Relaxed structures from a DFT study of Zn on Zr's site in HfZrO4 (Cmmm)

They can include metastable forms and reference structures, such as a clean host or a free molecule. Learned potentials proposed many of the starting structures, and made any amorphous part.

A periodic cell (Hf24O96ZnZr23, charge +1, atomic moments summing to 0.9 μB), relaxed in r2SCAN:
144
Lattice="-13.71 0 0 -6.855 -6.8707 9.7154 -6.855 6.8707 9.7154" pbc="T T T"
O -8.936 0.009 0.02
Hf -6.873 -0.002 0.009
Zr -3.475 -0.028 1.651
Zn -9.975 0.285 1.734
O -15.779 -0.01 3.213
Hf -13.626 -0.01 3.225
O -11.615 -0.021 3.232
Hf -6.849 -0.018 3.244
O -8.87 -0.092 3.29
O -4.755 -0.03 3.257
Zr -17.081 -0.031 4.847
Zr -10.302 -0.04 4.77
O -13.698 1.316 4.847
O -10.277 2.088 4.836
O -3.415 2.093 4.819
Zr -13.705 3.422 4.845
Zr -6.846 3.421 4.843
Zr -13.713 -3.43 4.859
Zr -6.851 -3.435 4.861
O -10.286 -2.18 4.861
O -17.121 -2.144 4.862
O -13.71 -1.33 4.855
O -6.819 -1.345 4.868
O -6.834 1.316 4.856
Hf -17.138 3.43 6.392
Hf -17.136 -3.475 6.47
O -15.053 -3.463 6.472
O -8.193 -3.461 6.49
O -5.504 -3.462 6.468
O -12.354 -3.441 6.475
O -15.773 -0.008 6.481
Hf -13.687 0.003 6.471
O -11.618 -0.025 6.466
O -8.924 -0.033 6.462
Hf -6.849 -0.01 6.467
O -4.752 -0.01 6.466
O -15.053 3.419 6.454
O -12.364 3.43 6.478
Hf -10.284 3.384 6.47
O -8.204 3.422 6.46
O -5.506 3.433 6.47
Hf -10.275 -3.411 6.555
O -17.134 2.094 8.04
O -17.08 4.737 8.005
O -13.71 -5.557 8.081
O -17.158 -4.802 8.122
O -10.282 -4.779 8.107
Zr -13.701 -3.438 8.095
Zr -6.834 -3.446 8.101
O -17.125 -2.134 8.072
O -10.273 -2.122 8.125
O -13.708 -1.325 8.092
O -6.826 -1.339 8.094
Zr -17.134 -0.063 8.071
Zr -10.261 0 8.054
O -13.713 1.329 8.094
O -6.852 1.31 8.089
O -10.275 2.098 8.093
Zr -13.718 3.441 8.081
Zr -6.881 3.412 8.074
O -10.283 4.737 8.083
O -6.851 5.529 8.11
O -13.727 5.552 8.079
O -6.761 -5.585 8.151
Hf -17.144 3.355 9.542
Hf -10.276 -3.461 9.734
O -8.189 -3.466 9.71
O -19.204 -3.409 9.708
Hf -17.126 -3.429 9.727
O -15.048 -3.432 9.703
O -12.358 -3.447 9.712
Hf -20.557 -0.014 9.706
O -18.466 0.034 9.708
O -15.79 0.036 9.71
Hf -13.693 -0.001 9.709
O -11.618 -0.002 9.7
O -8.919 -0.008 9.698
O -19.215 3.387 9.687
O -12.378 3.424 9.705
Hf -10.293 3.425 9.711
O -8.203 3.427 9.712
O -15.093 3.499 9.728
O -18.459 6.329 9.721
O -8.973 6.843 9.712
Hf -7.01 6.836 9.737
O -11.636 6.857 9.706
O -17.904 5.39 10.544
O -20.514 -5.57 11.29
O -13.706 -5.554 11.342
O -10.284 -4.784 11.325
O -17.148 -4.696 11.314
Zr -20.544 -3.443 11.326
Zr -13.708 -3.44 11.329
O -17.127 -2.067 11.335
O -10.269 -2.124 11.323
O -20.54 -1.329 11.33
O -13.712 -1.322 11.331
Zr -17.133 0.025 11.318
Zr -10.261 -0.008 11.296
O -20.552 1.315 11.328
O -13.711 1.327 11.33
O -10.279 2.102 11.326
O -17.132 2.27 11.315
Zr -20.569 3.418 11.33
Zr -13.711 3.436 11.33
O -10.291 4.738 11.33
O -20.614 5.525 11.328
O -13.676 5.54 11.328
O -21.899 -3.452 12.934
Hf -17.135 -3.465 12.934
Hf -10.272 -3.46 12.921
O -19.211 -3.435 12.949
O -15.051 -3.433 12.95
O -12.356 -3.439 12.941
O -22.635 -0.004 12.944
Hf -20.553 -0.007 12.948
Hf -13.694 -0.003 12.946
O -11.62 -0.002 12.925
O -15.781 0.053 12.942
O -21.902 3.407 12.948
Hf -10.282 3.417 12.946
O -19.182 3.464 12.938
O -15.098 3.471 12.939
O -18.45 0.053 12.959
O -12.372 3.417 12.951
Hf -17.143 3.23 13.147
O -10.278 -2.121 14.531
Zr -10.307 -0.009 14.531
O -17.126 -2.143 14.574
O -20.536 -1.329 14.559
O -13.692 -1.322 14.573
Zr -17.076 -0.105 14.576
O -20.535 1.325 14.56
O -13.692 1.315 14.579
O -10.284 2.091 14.563
O -17.123 2.044 14.664
O -22.601 -0.008 16.133
Hf -20.509 0.001 16.171
O -18.457 -0.03 16.169
O -15.76 -0.019 16.215
Hf -13.652 -0.007 16.201
O -11.577 -0.02 16.216
Zr -23.782 -0.022 17.754
Zr -17.171 -0.027 17.799

A periodic cell (Hf24O96ZnZr23, charge +3, atomic moments summing to 0.9 μB), relaxed in r2SCAN:
144
Lattice="-13.71 0 0 -6.855 -6.8707 9.7154 -6.855 6.8707 9.7154" pbc="T T T"
O -2.167 -0.006 0.014
Hf -0.257 -0.002 0.011
Zn -9.106 -0.833 1.628
Zr -3.561 0.018 1.638
O -11.163 0.761 1.816
O -11.588 0.403 3.082
O -15.824 0.003 3.209
Hf -13.854 0.016 3.222
O -8.861 0.034 3.323
O -4.767 -0.016 3.279
Hf -6.812 0.076 3.299
O -10.309 -2.078 4.817
O -13.621 -1.292 4.797
O -13.696 1.319 4.83
Zr -13.707 -3.432 4.857
Zr -6.86 -3.419 4.858
O -17.131 -2.116 4.867
O -6.821 -1.31 4.876
Zr -17.118 0.001 4.906
Zr -10.124 0.025 4.899
O -6.822 1.342 4.907
O -17.13 2.113 4.871
O -10.253 2.143 4.899
Zr -13.712 3.439 4.871
Hf -17.143 -3.474 6.426
O -15.06 -3.432 6.474
O -12.362 -3.413 6.477
Hf -10.282 -3.391 6.482
O -8.195 -3.427 6.492
O -5.504 -3.448 6.479
O -15.748 -0.017 6.468
Hf -13.648 0.013 6.469
O -11.582 0.023 6.455
O -8.9 0.007 6.489
Hf -6.798 -0.012 6.509
O -4.733 -0.007 6.498
O -12.36 3.437 6.485
Hf -17.139 3.453 6.472
O -15.056 3.458 6.483
O -8.193 3.469 6.502
O -5.502 3.454 6.485
Hf -10.279 3.426 6.554
O -13.695 -5.533 8.049
O -17.175 -4.797 8.115
O -10.29 -4.745 8.088
Zr -13.702 -3.41 8.089
Zr -6.844 -3.432 8.1
O -17.119 -2.123 8.068
O -10.278 -2.096 8.102
O -13.688 -1.313 8.087
O -6.822 -1.33 8.113
Zr -17.08 0.034 8.105
Zr -10.295 0.005 8.114
O -13.691 1.328 8.09
O -6.831 1.328 8.104
O -17.114 2.103 8.069
O -10.268 2.119 8.134
Zr -6.843 3.434 8.107
Zr -13.709 3.452 8.106
O -17.165 4.784 8.143
O -10.289 4.781 8.121
O -13.7 5.574 8.082
O -6.769 -5.566 8.166
O -6.757 5.576 8.162
Hf -17.134 -3.351 9.598
O -15.775 -6.82 9.653
Hf -13.696 -6.788 9.669
O -19.192 -3.462 9.741
O -15.075 -3.499 9.729
O -12.369 -3.428 9.712
Hf -10.284 -3.422 9.717
O -8.195 -3.44 9.712
Hf -20.543 0.01 9.718
O -18.451 -0.04 9.705
O -15.772 -0.042 9.726
Hf -13.689 0.004 9.714
O -11.611 0.004 9.723
O -8.911 0 9.7
O -19.214 3.387 9.718
Hf -17.149 3.37 9.726
O -15.062 3.441 9.722
O -12.364 3.465 9.729
Hf -10.278 3.454 9.744
O -8.192 3.49 9.729
O -20.589 -5.546 11.295
O -13.647 -5.541 11.343
O -10.299 -4.76 11.333
Zr -20.574 -3.409 11.339
Zr -13.701 -3.42 11.342
O -17.114 -2.231 11.342
O -10.268 -2.112 11.338
O -20.545 -1.317 11.335
O -13.696 -1.32 11.335
Zr -17.14 -0.05 11.335
Zr -10.229 0.001 11.311
O -20.547 1.329 11.335
O -13.711 1.324 11.337
O -17.131 2.038 11.342
O -10.265 2.121 11.34
Zr -20.546 3.433 11.338
Zr -13.695 3.406 11.339
O -17.2 4.645 11.33
O -10.3 4.785 11.345
O -20.469 5.588 11.313
O -13.876 5.578 11.334
O -17.323 -4.959 11.503
O -15.766 -0.044 12.945
O -11.614 0 12.919
Hf -10.277 3.449 12.942
O -21.903 3.484 12.947
O -15.074 -3.463 12.957
O -21.905 -3.449 12.956
O -19.199 -3.449 12.956
O -12.367 -3.433 12.967
Hf -10.282 -3.434 12.954
O -22.627 -0.002 12.956
Hf -20.54 0.011 12.95
O -18.444 -0.037 12.977
Hf -13.69 0.003 12.955
O -19.22 3.395 12.963
Hf -17.155 3.392 12.952
O -15.062 3.444 12.955
O -12.364 3.461 12.951
Hf -17.136 -3.306 13.118
Zr -10.319 -0.011 14.507
O -10.277 2.104 14.55
Zr -13.705 -3.413 14.592
O -10.28 -2.109 14.569
O -20.537 -1.326 14.557
O -13.678 -1.307 14.592
Zr -17.05 0.059 14.568
O -20.54 1.332 14.563
O -13.685 1.323 14.586
O -17.11 2.121 14.605
O -17.12 -2.074 14.654
O -22.587 -0.003 16.125
Hf -20.485 -0.009 16.153
O -18.448 0.01 16.156
O -15.744 0.011 16.238
Hf -13.639 0.012 16.21
O -11.565 0.004 16.213
Zr -23.756 -0.019 17.683
Zr -17.18 0.019 17.765
O -18.504 -0.001 19.415

A periodic cell (Hf12O48ZnZr11, charge +1, atomic moments summing to 0.9 μB), relaxed in r2SCAN:
72
Lattice="6.855 -6.8707 0 -6.855 -6.8707 0 0 0 -9.7154" pbc="T T T"
O -1.348 -10.325 -9.708
O -2.07 -6.893 -9.694
Hf -0.021 -6.879 -9.693
O 2.084 -6.913 -9.714
O 4.734 -6.907 -9.703
Hf 6.702 -6.856 -9.675
O -4.742 -6.345 -9.69
O -1.378 -3.497 -9.68
O 1.34 -3.477 -9.71
Hf 3.422 -3.446 -9.688
O -4.181 -5.416 -8.855
O -0.063 -12.42 -8.076
Zr -0.007 -10.306 -8.084
O -3.445 -9.05 -8.102
O 3.421 -9.131 -8.104
O 0.013 -8.202 -8.072
Zr 3.37 -6.875 -8.064
O 0.063 -5.558 -8.082
O 3.42 -4.804 -8.075
Zr 0.017 -3.453 -8.083
O 0.043 -1.33 -8.123
Zn -3.099 -7.163 -7.986
O 1.382 -10.351 -6.481
Hf -3.434 -10.277 -6.48
O -1.34 -10.3 -6.464
Hf -6.768 -6.885 -6.473
O -4.761 -6.877 -6.492
Hf 0.018 -6.868 -6.45
O 4.787 -6.941 -6.497
O -1.387 -3.476 -6.49
O 1.339 -3.441 -6.458
O 2.134 -6.921 -6.427
O -2.003 -6.805 -6.413
Hf 3.424 -10.1 -6.298
Zr -3.468 -6.843 -4.964
O -3.43 -8.964 -4.863
O -3.43 -4.708 -4.876
O 0.006 -12.436 -4.837
Zr -0.005 -10.324 -4.846
O 3.444 -8.92 -4.78
O 0.048 -8.215 -4.847
Zr 3.552 -6.766 -4.838
O 0.06 -5.545 -4.834
O 3.447 -4.723 -4.829
Zr -0.002 -3.447 -4.845
O 0.022 -1.336 -4.838
O -2.024 -6.86 -3.288
O 2.126 -6.862 -3.253
O -1.355 -10.286 -3.234
O 1.349 -10.326 -3.224
Hf -3.438 -10.242 -3.23
Hf -6.776 -6.894 -3.213
Hf 0.065 -6.889 -3.246
O 4.82 -6.875 -3.185
O -4.714 -6.849 -3.207
Hf -3.43 -3.479 -3.224
O -1.343 -3.416 -3.224
O 1.342 -3.427 -3.222
Zr -3.209 -6.87 -1.689
O -3.365 -4.755 -1.663
O 0.001 -12.424 -1.589
Zr -0.023 -10.305 -1.618
O 3.423 -8.978 -1.633
O -3.457 -8.95 -1.573
O -0.004 -8.198 -1.616
Zr 3.391 -6.806 -1.634
O 0.011 -5.559 -1.615
O 3.433 -4.741 -1.632
Zr 0.004 -3.457 -1.605
O 0.091 -1.315 -1.541
Hf 3.418 -10.235 -0.123
O 1.347 -10.276 -0.008

A periodic cell (Hf12O48ZnZr11, charge +3, net moment 1 μB), relaxed in HSE06:
72
Lattice="6.855 -6.8707 0 -6.855 -6.8707 0 0 0 -9.7154" pbc="T T T"
O 1.326 -10.308 -9.714
O -0.046 -12.421 -8.162
Zr -0.023 -10.321 -8.119
O -3.51 -9.109 -8.126
O 3.394 -9.066 -8.115
O -0.177 -8.18 -8.132
Zn -2.255 -7.737 -8.132
Zr 3.268 -6.902 -8.109
O 0.052 -5.541 -8.121
O 3.374 -4.854 -8.124
Zr -0.012 -3.432 -8.119
O 0.069 -1.301 -8.15
O -3.7 -4.992 -7.958
O -4.309 -6.136 -7.917
O -4.748 -6.48 -6.686
O -1.371 -10.329 -6.509
O 1.317 -10.293 -6.506
O 4.725 -6.921 -6.542
Hf 6.707 -6.865 -6.52
Hf 0.043 -6.8 -6.455
O 1.289 -3.477 -6.488
Hf 3.37 -3.492 -6.508
O -1.388 -3.427 -6.519
Hf 3.395 -10.151 -6.357
O -2.018 -6.859 -6.43
O 2.109 -6.939 -6.449
O -0.007 -12.427 -4.903
Zr -0.049 -10.298 -4.879
O -3.487 -8.944 -4.939
O 0.023 -8.203 -4.888
Zr -3.33 -6.864 -4.934
O 0.023 -5.526 -4.853
O -3.426 -4.752 -4.889
Zr -0.039 -3.422 -4.872
O 0.067 -1.299 -4.927
O 3.418 -8.956 -4.795
Zr 3.511 -6.816 -4.843
O 3.422 -4.763 -4.84
O 1.305 -10.336 -3.262
Hf -3.469 -10.242 -3.27
Hf -6.749 -6.858 -3.26
O -4.683 -6.852 -3.277
O -2.043 -6.873 -3.333
Hf 0.097 -6.907 -3.28
O 2.133 -6.879 -3.288
O 1.302 -3.394 -3.265
O -1.37 -10.275 -3.249
O 4.806 -6.876 -3.231
Hf -3.472 -3.519 -3.244
O -1.373 -3.427 -3.248
Zr -3.215 -6.887 -1.759
O 3.403 -8.98 -1.662
Zr 3.404 -6.822 -1.692
O -0.002 -5.533 -1.693
O 3.4 -4.766 -1.689
Zr -0.023 -3.423 -1.652
O 0.064 -12.436 -1.588
Zr -0.03 -10.297 -1.639
O -3.495 -8.934 -1.595
O 0.003 -8.195 -1.65
O -3.497 -4.808 -1.584
O 0.07 -1.305 -1.595
Hf 3.399 -10.192 -0.125
O 2.071 -6.924 -0.055
O -2.079 -6.844 -0.106
Hf 0.005 -6.79 -0.077
O -1.37 -10.323 -0.026
O 4.669 -6.931 -0.012
Hf 6.589 -6.879 -0.023
O -1.387 -3.457 -0.004
O 1.294 -3.485 -0.035
Hf 3.376 -3.495 -0.023

A periodic cell (Hf12O48ZnZr11, charge +2), relaxed in HSE06:
72
Lattice="6.855 -6.8707 0 -6.855 -6.8707 0 0 0 -9.7154" pbc="T T T"
O -0.081 -12.393 -8.16
Zr -0.037 -10.287 -8.114
O -3.479 -9.119 -8.125
O 3.418 -9.065 -8.111
O -0.179 -8.164 -8.132
Zn -2.464 -7.538 -8.128
Zr 3.308 -6.925 -8.102
O 0.036 -5.534 -8.119
O 3.383 -4.86 -8.124
Zr -0.016 -3.425 -8.115
O 0.077 -1.288 -8.148
O -4.23 -6.169 -7.967
O -3.669 -4.867 -8.005
O -4.746 -6.455 -6.693
O -1.373 -10.329 -6.493
O 1.29 -10.253 -6.492
O 2.118 -6.936 -6.461
O 4.753 -6.906 -6.534
Hf 0.042 -6.817 -6.467
Hf 6.765 -6.827 -6.524
O 1.295 -3.472 -6.493
Hf 3.381 -3.501 -6.509
O -1.375 -3.42 -6.507
Hf 3.384 -10.247 -6.399
O -2.004 -6.876 -6.387
Zr -3.398 -6.872 -4.974
O 0.001 -12.416 -4.88
Zr -0.046 -10.285 -4.875
O -3.5 -8.965 -4.932
O 0.035 -8.195 -4.877
Zr 3.518 -6.859 -4.856
O 0.04 -5.519 -4.863
O -3.434 -4.769 -4.858
Zr -0.034 -3.416 -4.876
O 0.089 -1.29 -4.931
O 3.413 -8.984 -4.826
O 3.421 -4.788 -4.842
O -2.049 -6.88 -3.362
O 1.305 -10.322 -3.256
Hf -6.761 -6.863 -3.255
O -4.7 -6.874 -3.279
Hf 0.085 -6.884 -3.284
O 2.133 -6.9 -3.287
O 1.301 -3.402 -3.258
Hf 3.385 -3.407 -3.269
O -1.375 -10.275 -3.246
O 4.803 -6.913 -3.226
Hf -3.47 -3.485 -3.235
O -1.367 -3.412 -3.246
Zr -3.211 -6.905 -1.797
O 0.004 -8.186 -1.659
Zr 3.391 -6.874 -1.679
O 0.005 -5.529 -1.684
O 3.399 -4.794 -1.683
O 0.071 -12.428 -1.594
Zr -0.031 -10.284 -1.637
O -3.496 -8.953 -1.603
O 3.397 -9.016 -1.614
O -3.508 -4.835 -1.601
Zr -0.023 -3.421 -1.64
O 0.081 -1.301 -1.581
Hf 3.382 -10.3 -0.06
O -2.067 -6.846 -0.144
Hf 0.006 -6.807 -0.062
O -1.373 -10.324 -0.035
O 1.301 -10.277 -0.005
O 2.077 -6.924 -0.037
O 4.689 -6.92 -0.02
Hf 6.609 -6.855 -0.014
O -1.381 -3.46 -0.004
O 1.298 -3.481 -0.027
Hf 3.383 -3.505 -0.021

A periodic cell (Hf12O48ZnZr11, charge +1, net moment 1 μB), relaxed in HSE06:
72
Lattice="6.855 -6.8707 0 -6.855 -6.8707 0 0 0 -9.7154" pbc="T T T"
O -1.368 -10.261 -9.684
O 1.327 -10.271 -9.711
Hf 3.424 -10.289 -9.695
O -4.722 -7.419 -9.656
Hf -0.019 -6.862 -9.698
Hf 6.68 -6.882 -9.68
O 2.098 -6.83 -9.714
O 4.716 -6.828 -9.705
O -1.335 -3.416 -9.711
O -4.228 -8.329 -8.858
O 0.038 -12.407 -8.123
Zr 0.013 -10.294 -8.086
O 3.417 -8.922 -8.081
O 0.047 -8.193 -8.085
Zr 3.365 -6.865 -8.061
O 0.005 -5.534 -8.072
O -3.442 -4.668 -8.101
O 3.419 -4.629 -8.105
Zr -0.002 -3.435 -8.09
O -0.067 -1.328 -8.084
Zn -3.033 -6.53 -7.968
O -1.376 -10.272 -6.492
O 1.325 -10.297 -6.461
Hf -6.765 -6.859 -6.473
O -4.755 -6.856 -6.465
O 4.772 -6.806 -6.495
Hf -3.433 -3.446 -6.475
O -1.326 -3.436 -6.467
O 1.372 -3.398 -6.486
O -2.002 -6.925 -6.383
Hf 0.026 -6.877 -6.448
O 2.146 -6.824 -6.428
Hf 3.426 -3.647 -6.304
Zr -3.473 -6.893 -4.954
O -3.429 -9.025 -4.891
O -3.427 -4.778 -4.867
O 0.009 -12.404 -4.835
Zr -0.002 -10.3 -4.844
O 3.449 -9.004 -4.825
O 0.062 -8.208 -4.835
Zr 3.559 -6.968 -4.838
O 0.058 -5.522 -4.846
O 3.446 -4.821 -4.779
Zr -0.006 -3.42 -4.848
O 0.002 -1.315 -4.836
O -2.035 -6.885 -3.278
O 2.137 -6.885 -3.255
O -1.334 -10.313 -3.225
O 1.331 -10.321 -3.223
Hf -3.429 -10.24 -3.231
Hf -6.778 -6.857 -3.207
O -4.701 -6.895 -3.204
Hf 0.068 -6.856 -3.246
O 4.803 -6.876 -3.186
Hf -3.434 -3.502 -3.231
O -1.34 -3.458 -3.235
O 1.342 -3.41 -3.226
Zr -3.207 -6.872 -1.694
Zr 0.005 -10.288 -1.608
O -3.371 -8.982 -1.646
O 3.433 -8.989 -1.635
O 0.012 -8.193 -1.615
Zr 3.384 -6.934 -1.639
O 0.006 -5.539 -1.622
O -3.456 -4.799 -1.574
O 3.424 -4.77 -1.646
Zr -0.015 -3.437 -1.618
O 0.006 -1.324 -1.583
O 0.072 -12.419 -1.547
Hf 3.419 -3.532 -0.127
O -2.071 -6.844 -0.001
O 1.337 -3.483 -0.011

A periodic cell (Hf12O48ZnZr11), relaxed in HSE06:
72
Lattice="6.855 -6.8707 0 -6.855 -6.8707 0 0 0 -9.7154" pbc="T T T"
O 1.312 -10.279 -9.704
Hf 3.411 -10.292 -9.69
O -1.382 -10.238 -9.687
O -4.709 -7.367 -9.687
Hf 0.005 -6.869 -9.706
O 4.773 -6.867 -9.699
O 2.129 -6.835 -9.703
O -1.35 -3.43 -9.71
Hf -0.057 -0.073 -9.686
O -3.99 -8.329 -8.835
O 0.033 -12.425 -8.126
Zr -0.01 -10.312 -8.094
O 3.416 -8.936 -8.072
O 0.031 -8.204 -8.093
Zr 3.42 -6.861 -8.072
O 0.028 -5.54 -8.076
O -3.451 -4.703 -8.107
O 3.418 -4.601 -8.109
Zr -0.01 -3.452 -8.097
O -0.052 -1.35 -8.061
Zn -3.109 -6.639 -8.03
O -1.388 -10.266 -6.492
O 1.308 -10.315 -6.465
Hf -6.768 -6.863 -6.465
Hf 0.006 -6.882 -6.465
O 2.138 -6.829 -6.456
O 4.77 -6.808 -6.482
Hf -3.445 -3.485 -6.486
O -1.341 -3.459 -6.473
O 1.354 -3.401 -6.478
O -4.779 -6.861 -6.393
O -2.019 -6.911 -6.408
Hf 3.404 -3.615 -6.31
O -3.424 -9.029 -4.871
Zr -3.446 -6.894 -4.93
O 0.048 -5.533 -4.85
O -3.433 -4.775 -4.853
Zr -0.026 -3.428 -4.854
O -0.013 -12.399 -4.838
Zr -0.014 -10.307 -4.845
O 3.434 -9.005 -4.84
O 0.051 -8.213 -4.842
Zr 3.505 -6.971 -4.846
O 3.424 -4.816 -4.809
O -0.031 -1.327 -4.832
Hf -3.443 -10.286 -3.208
O -1.341 -10.34 -3.223
O 1.313 -10.318 -3.228
Hf -6.791 -6.862 -3.213
O -4.73 -6.882 -3.219
O -2.044 -6.874 -3.236
Hf 0.044 -6.867 -3.241
O 2.136 -6.884 -3.239
O 4.787 -6.841 -3.208
Hf -3.454 -3.48 -3.225
O -1.359 -3.479 -3.243
O 1.324 -3.419 -3.239
O -3.368 -8.97 -1.696
Zr -0.015 -10.303 -1.601
O 3.43 -8.974 -1.631
O 0.036 -8.21 -1.618
Zr -3.278 -6.865 -1.635
Zr 3.425 -6.893 -1.619
O 0.047 -5.543 -1.636
O -3.489 -4.777 -1.583
O 3.403 -4.735 -1.597
Zr -0.032 -3.454 -1.626
O -0.05 -1.347 -1.629
O 0.095 -12.435 -1.537
O -2.009 -6.762 -0.069
Hf 3.37 -3.397 -0.073
O 1.295 -3.48 -0.024

A periodic cell (Hf12O48ZnZr11, charge -2), relaxed in HSE06:
72
Lattice="6.855 -6.8707 0 -6.855 -6.8707 0 0 0 -9.7154" pbc="T T T"
Hf -3.426 -10.249 -9.692
Hf -0.052 -6.87 -9.713
Hf -3.425 -3.496 -9.691
O -0.017 -12.405 -8.1
Zr 0.001 -10.306 -8.099
O -3.427 -8.994 -8.099
O 3.429 -8.984 -8.1
O 0.02 -8.209 -8.1
Zn -3.443 -6.882 -8.095
Zr 3.428 -6.873 -8.1
O 0.019 -5.534 -8.1
O 3.431 -4.76 -8.1
O -3.426 -4.749 -8.1
Zr 0.001 -3.435 -8.099
O -0.016 -1.338 -8.1
Hf -3.426 -10.252 -6.506
O -1.326 -10.299 -6.478
O 1.33 -10.315 -6.478
Hf -6.802 -6.871 -6.484
Hf -0.051 -6.871 -6.484
O 2.095 -6.871 -6.482
O 4.764 -6.872 -6.482
Hf -3.425 -3.496 -6.508
O -1.326 -3.444 -6.477
O 1.329 -3.43 -6.478
O -4.799 -6.872 -6.425
O -2.05 -6.873 -6.417
O -0.021 -12.405 -4.855
Zr 0.002 -10.307 -4.862
O 3.429 -8.979 -4.865
O 0.027 -8.21 -4.854
Zr -3.425 -6.872 -4.921
Zr 3.43 -6.873 -4.874
O 0.026 -5.533 -4.854
O 3.43 -4.765 -4.866
Zr 0.002 -3.436 -4.862
O -0.021 -1.339 -4.855
O -3.427 -8.988 -4.848
O -3.426 -4.756 -4.848
O -1.33 -10.302 -3.242
O 1.333 -10.313 -3.242
Hf 3.43 -10.287 -3.242
Hf -6.831 -6.872 -3.242
O -4.772 -6.872 -3.242
O -2.079 -6.873 -3.242
Hf -0.019 -6.872 -3.242
O 2.096 -6.871 -3.243
O 4.763 -6.872 -3.242
Hf 3.429 -3.457 -3.242
O -1.33 -3.441 -3.242
O 1.333 -3.432 -3.242
O -0.022 -12.405 -1.629
Zr 0.003 -10.306 -1.622
O -3.426 -8.989 -1.637
O 3.428 -8.979 -1.619
O 0.028 -8.21 -1.631
Zr -3.425 -6.872 -1.561
Zr 3.429 -6.873 -1.61
O 0.026 -5.533 -1.63
O -3.425 -4.756 -1.636
O 3.429 -4.765 -1.618
Zr 0.002 -3.436 -1.622
O -0.022 -1.339 -1.63
O -4.801 -6.872 -0.061
O -2.05 -6.874 -0.067
O -1.326 -10.298 -0.007
O 1.33 -10.315 -0.006
Hf -6.802 -6.871 0.001
O 2.095 -6.872 -0.002
O 4.763 -6.872 -0.003
O -1.326 -3.444 -0.007
O 1.329 -3.429 -0.006

A periodic cell (Hf12O48ZnZr11, charge -1, net moment 1 μB), relaxed in HSE06:
72
Lattice="6.855 -6.8707 0 -6.855 -6.8707 0 0 0 -9.7154" pbc="T T T"
Hf -3.431 -10.25 -9.694
O 4.764 -6.872 -9.693
Hf -3.43 -3.497 -9.693
O -0.005 -12.413 -8.081
Zr 0.004 -10.298 -8.103
O -3.437 -8.99 -8.089
O 3.414 -8.98 -8.105
O 0.025 -8.203 -8.101
Zn -3.324 -6.879 -8.133
Zr 3.356 -6.873 -8.123
O 0.025 -5.541 -8.102
O -3.438 -4.755 -8.089
O 3.414 -4.765 -8.105
Zr 0.004 -3.445 -8.103
O -0.006 -1.331 -8.081
Hf -3.421 -10.271 -6.509
O -1.325 -10.306 -6.476
O 1.331 -10.303 -6.481
O -4.79 -6.873 -6.49
Hf -0.051 -6.872 -6.484
O 2.077 -6.872 -6.474
O 4.712 -6.872 -6.487
Hf 6.71 -6.872 -6.491
Hf -3.421 -3.476 -6.51
O -1.325 -3.439 -6.476
O 1.33 -3.441 -6.481
O -2.063 -6.872 -6.419
O 0.011 -12.417 -4.884
Zr 0.009 -10.299 -4.863
O -3.465 -8.96 -4.873
O 3.426 -8.98 -4.859
Zr 3.392 -6.873 -4.856
O -3.465 -4.785 -4.872
O 3.426 -4.764 -4.86
Zr 0.009 -3.444 -4.862
O 0.012 -1.327 -4.885
O 0.022 -8.206 -4.849
Zr -3.278 -6.873 -4.798
O 0.022 -5.538 -4.849
O -1.337 -10.298 -3.256
O 4.779 -6.872 -3.266
O -1.337 -3.447 -3.256
O 1.331 -10.318 -3.239
Hf 3.424 -10.288 -3.235
Hf -6.802 -6.873 -3.247
O -4.744 -6.872 -3.242
O -2.047 -6.873 -3.211
Hf 0.039 -6.872 -3.228
O 2.114 -6.872 -3.224
Hf 3.424 -3.457 -3.235
O 1.331 -3.426 -3.239
O -0.019 -12.411 -1.634
Zr -0.014 -10.311 -1.625
O -3.421 -8.982 -1.634
O 3.438 -8.981 -1.626
O 0.027 -8.213 -1.631
Zr 3.494 -6.873 -1.609
O 0.027 -5.531 -1.631
O -3.421 -4.763 -1.634
O 3.438 -4.763 -1.626
Zr -0.014 -3.433 -1.625
O -0.02 -1.334 -1.634
Zr -3.448 -6.872 -1.525
O -2.042 -6.873 -0.059
O -1.331 -10.303 -0.001
O 1.325 -10.322 -0.012
Hf -6.803 -6.873 -0.003
O -4.798 -6.873 -0.043
Hf -0.039 -6.872 -0.012
O 2.1 -6.872 -0.031
O -1.331 -3.442 -0.001
O 1.325 -3.423 -0.013
